Relaxed structures: MgCuAl2

In MgCuAl2, one Al atom in 16 was replaced by Si or Cd. All runs used one cell of 32 atoms, in which the atoms and the lattice relaxed.

Si substituting for Al in MgCuAl2 (Cmcm), 1 in 16, relaxed in PBEsol (VASP):
32
Lattice="-7.9203 0 0 3.9602 -0.0109 7.0373 3.9602 9.2261 -0.0139" pbc="T T T"
Al -3.968 3.281 0.368
Al 0.008 3.281 0.368
Al -1.98 7.903 0.381
Al 1.98 7.897 0.398
Cu -1.98 2.583 1.736
Mg -3.955 0.6 1.751
Mg -0.005 0.6 1.751
Cu 1.98 2.566 1.76
Mg -1.98 5.201 1.761
Mg 1.98 5.204 1.769
Cu -0.034 7.213 1.791
Cu 3.994 7.213 1.791
Al -3.958 3.266 3.123
Al -0.003 3.266 3.123
Si -1.98 7.878 3.13
Al 1.98 7.893 3.131
Al -1.98 1.331 3.886
Al 1.98 1.282 3.88
Al 0.002 5.928 3.904
Al 3.958 5.928 3.904
Cu -1.98 6.674 5.247
Mg 0.005 8.621 5.25
Mg 3.956 8.621 5.25
Cu -3.964 2.011 5.261
Cu 0.004 2.011 5.261
Mg -1.98 4.017 5.263
Mg 1.98 3.997 5.272
Cu 1.98 6.633 5.269
Al -1.98 1.328 6.644
Al 1.98 1.316 6.634
Al -0.006 5.95 6.66
Al 3.966 5.95 6.66

Cd substituting for Al in MgCuAl2 (Cmcm), 1 in 16, relaxed in PBEsol (VASP):
32
Lattice="-7.9334 0 0 3.9667 0.0082 7.1243 3.9667 9.2551 0.0104" pbc="T T T"
Al -3.96 3.282 0.402
Al -0.007 3.282 0.402
Al -1.983 7.898 0.384
Al 1.983 7.924 0.382
Cu 0.044 7.173 1.747
Cu 3.923 7.173 1.747
Mg -3.958 0.588 1.769
Mg -0.008 0.588 1.769
Cu -1.983 2.579 1.791
Cu 1.983 2.581 1.775
Mg -1.983 5.235 1.812
Mg 1.983 5.211 1.768
Al -3.964 3.293 3.172
Al -0.002 3.293 3.172
Al 1.983 7.91 3.169
Cd -1.983 8.041 3.212
Al -1.983 1.339 3.959
Al 1.983 1.426 3.976
Al 0.009 5.964 3.963
Al 3.957 5.964 3.963
Cu 1.983 6.683 5.338
Cu -3.961 2.067 5.352
Cu -0.006 2.067 5.352
Mg -1.983 4.026 5.352
Mg 1.983 4.052 5.357
Cu -1.983 6.617 5.406
Mg 0.001 8.67 5.366
Mg 3.966 8.67 5.366
Al -1.983 1.343 6.735
Al 1.983 1.358 6.738
Al 0.022 5.958 6.73
Al 3.945 5.958 6.73

Cd substituting for Al in MgCuAl2 (Cmcm), 1 in 16, relaxed in r2SCAN (VASP):
32
Lattice="-7.9545 0 0 3.9772 0.0089 7.1106 3.9772 9.2465 0.0114" pbc="T T T"
Al -3.971 3.277 0.405
Al -0.007 3.277 0.405
Al -1.989 7.882 0.382
Al 1.989 7.911 0.383
Cu 0.045 7.171 1.744
Cu 3.932 7.171 1.744
Mg -3.964 0.597 1.756
Mg -0.013 0.597 1.756
Cu -1.989 2.586 1.789
Cu 1.989 2.586 1.77
Mg -1.989 5.237 1.81
Mg 1.989 5.213 1.762
Al -3.976 3.285 3.163
Al -0.001 3.285 3.163
Al 1.989 7.898 3.161
Cd -1.989 8.041 3.21
Al -1.989 1.343 3.953
Al 1.989 1.436 3.971
Al 0.013 5.958 3.961
Al 3.964 5.958 3.961
Cu -3.972 2.06 5.343
Cu -0.006 2.06 5.343
Mg -1.989 4.016 5.338
Cu 1.989 6.666 5.327
Mg 1.989 4.042 5.35
Cu -1.989 6.6 5.399
Mg 0.008 8.655 5.367
Mg 3.969 8.655 5.367
Al -1.989 1.347 6.719
Al 1.989 1.362 6.722
Al 0.022 5.957 6.714
Al 3.955 5.957 6.714
